Relaxed structures: MgZnO2

One point defect at a time was put into MgZnO2: Zn vacancy (site 2 of 3); Zn vacancy (site 3 of 3). The perfect cell has 36 atoms. Its lattice was held, and the atoms relaxed.

A neutral Zn vacancy (site 2 of 3) in MgZnO2 (P3m1), 36-atom cell, spin-polarized, relaxed in PBE (VASP):
{"group": "P31m", "cell": {"a": 5.713, "c": 15.644}, "sites": [["Mg", "1a", 0, 0, 0.5031], ["Mg", "2b", "1/3", "2/3", 0.5051], ["Mg", "3c", 0, 0.3306, 0.6695], ["Mg", "3c", 0, 0.336, 0.0007], ["O", "1a", 0, 0, 0.0159], ["O", "1a", 0, 0, 0.3746], ["O", "1a", 0, 0, 0.7075], ["O", "2b", "1/3", "2/3", 0.0371], ["O", "2b", "1/3", "2/3", 0.3772], ["O", "2b", "1/3", "2/3", 0.7025], ["O", "3c", 0, 0.3315, 0.5418], ["O", "3c", 0, 0.3401, 0.8714], ["O", "3c", 0, 0.3745, 0.2095], ["Zn", "1a", 0, 0, 0.8383], ["Zn", "2b", "1/3", "2/3", 0.164], ["Zn", "2b", "1/3", "2/3", 0.8305], ["Zn", "3c", 0, 0.3329, 0.3338]]}

A neutral Zn vacancy (site 3 of 3) in MgZnO2 (P3m1), 36-atom cell, spin-polarized, relaxed in PBE (VASP):
{"group": "P31m", "cell": {"a": 5.713, "c": 15.644}, "sites": [["Mg", "1a", 0, 0, 0.0065], ["Mg", "1a", 0, 0, 0.6675], ["Mg", "2b", "1/3", "2/3", 0.6709], ["Mg", "2b", "1/3", "2/3", 0.9992], ["Mg", "3c", 0, 0.6644, 0.5044], ["O", "1a", 0, 0, 0.1851], ["O", "1a", 0, 0, 0.5398], ["O", "1a", 0, 0, 0.8771], ["O", "2b", "1/3", "2/3", 0.2036], ["O", "2b", "1/3", "2/3", 0.5446], ["O", "2b", "1/3", "2/3", 0.8718], ["O", "3c", 0, 0.6105, 0.3786], ["O", "3c", 0, 0.661, 0.0354], ["O", "3c", 0, 0.669, 0.7055], ["Zn", "2b", "1/3", "2/3", 0.3314], ["Zn", "3c", 0, 0.6661, 0.1644], ["Zn", "3c", 0, 0.6704, 0.8332]]}
